Computed properties of TiIrO3 (R-3m)

This crystal was derived from TiRuO3 (R-3m; itself made from BiFeO3 by substitution) by replacing Ru by Ir.

Our DFT code relaxed the cell in PBEsol, with our DFT code's soft PAW datasets, plane waves to 420 eV, Gaussian smearing of 0.1 eV. That geometry also served for PBEsol+U (VASP; U = 3 eV on Ti d, U = 3.25 eV on V d, U = 4 eV on Fe d). A copy was also relaxed with the machine-learned potential PET-OMat-S.

Computing times, on virtual CPUs of a shared AMD EPYC server
Method | k-points | One run
PBEsol (our DFT code) | 10×10×10 | 32 s on 1 CPU
PBEsol+U (VASP) | 10×10×10 | not given
r2SCAN (VASP) | 10×10×10 | not given
v2-sregTM (VASP) | 10×10×10 | not given
PET-OMat-S | n/a | under 1 s on 1 CPU
PBEsol+DMFT (w2dynamics) | 16×16×16 | not given
One run is the wall time to compute the 5-atom cell from scratch, at fixed geometry with those k-points, plus any analysis of its bands, orbitals and charges, which differs between methods. DMFT's k-points and times are for primitive cells, which can have fewer atoms, and one run covers its bands and all the iterations of its loop.

A machine-learned potential finds that this structure, once disturbed, distorts and gains at least 1029 meV per atom. Relaxed with PBEsol (VASP) in place of PBEsol (our DFT code), this cell has proportions that differ by 2%, so its geometry is uncertain. PBEsol often misses the gap of magnetic compounds like this one. Bulk TiIrO3 was computed with parallel spins. At its relaxed geometry under PBEsol, the lower of two antiparallel starts ends about 30 meV per magnetic atom higher, and no other order was tried.

Property | Method and value
Formation energy (eV/atom) | PBEsol gives −0.668
Spin moment per atom (μB) | PBEsol gives 0.15, PBEsol+U gives 0.16
Volume per atom (Å³) | PBEsol gives 10.97, PET-OMat-S gives 11.38
Bulk modulus (GPa) | PET-OMat-S gives 193

It has no band gap in PBEsol, and the states at the Fermi level are mainly Ti d and Ir d. The hybrid HSE06 in our DFT code has no result, as its electronic state failed the program's own checks. The hybrid HSE06 in the program VASP has no result, as it failed a test of convergence. Dynamical mean-field theory (PBEsol+DMFT in w2dynamics; U = 4.6 eV and J = 0.57 eV on Ti d; a static U of 8 eV on O p) describes the paramagnet at 600 K. Such results depend on U and J, and some true Mott insulators stay metals. The paramagnet is a metal whose quasiparticles are damped, so its mass enhancement is rough. It has a mass enhancement of 2.6 and unscreened d moments of up to 1.0 μB.

At 0 K, PBEsol finds it unstable, with imaginary vibration at the zone centre (down to 513i cm⁻¹).

The crystal is trigonal (R-3m). Its primitive cell in POSCAR format:
TiIrO3
1.0
2.3881 1.3787 2.7767
-2.3881 1.3787 2.7767
0 -2.7575 2.7767
O Ti Ir
3 1 1
Direct
0 0.5 0.5
0.5 0 0.5
0.5 0.5 0
0 0 0
0.5 0.5 0.5